TiW2Ge2 (P4/mbm)

TiW2Ge2 was modelled from TiTa2Ge2 (P4/mbm) by replacing Ta by W.

Method
We optimised the atoms and lattice with plane-wave r2SCAN in VASP, keeping the symmetry. We then ran WC (GPAW) on the result. For comparison we relaxed it with PBEsol (Quantum ESPRESSO) and the machine-learned potential PET-MAD-S 1.6.

Computing times, on virtual CPUs of a shared Intel Xeon server
Method | k-points | One run
r2SCAN (VASP) | 5×5×9 | not given
r2SCAN (GPAW) | 5×5×9 | 1.9 min on 6 CPUs
PBEsol (Quantum ESPRESSO) | 5×5×9 | not given
WC (GPAW) | 5×5×9 | 2.8 min on 2 CPUs
TM (VASP) | 5×5×9 | not given
PET-MAD-S 1.6 | n/a | under 1 s on 1 CPU
One run is the wall time to compute the 10-atom cell from scratch, at fixed geometry with those k-points, plus any analysis of its bands, orbitals and charges, which differs between methods.

A machine-learned potential finds that this structure, once disturbed, distorts and gains at least 29 meV per atom. The density of states is a broadened average over interpolated bands, and can be 20% or more from the value at the Fermi level itself.

Structure
The crystal is tetragonal, P4/mbm (No. 127), with a = 6.846 Å, c = 3.315 Å. Its sites are Ti 2a (0, 0, 0); Ge 4g (0.144, 0.356, 0); W 4h (0.349, 0.151, 1/2).

Stability
At 0 K, PET-MAD-S 1.6 finds it unstable against strain. In r2SCAN it is unstable against its elements.

Properties
Formation energy (eV/atom): r2SCAN gives 0.051, PBEsol gives −0.023, PET-MAD-S 1.6 gives 0.071
Volume per atom (Å³): r2SCAN gives 15.54, PBEsol gives 15.31, PET-MAD-S 1.6 gives 15.59
Density of states at E_F (states/eV per atom): r2SCAN gives 0.62, PBEsol gives 0.68, WC gives 0.70

It has no band gap in r2SCAN, and the states at the Fermi level are mainly W d and Ti d.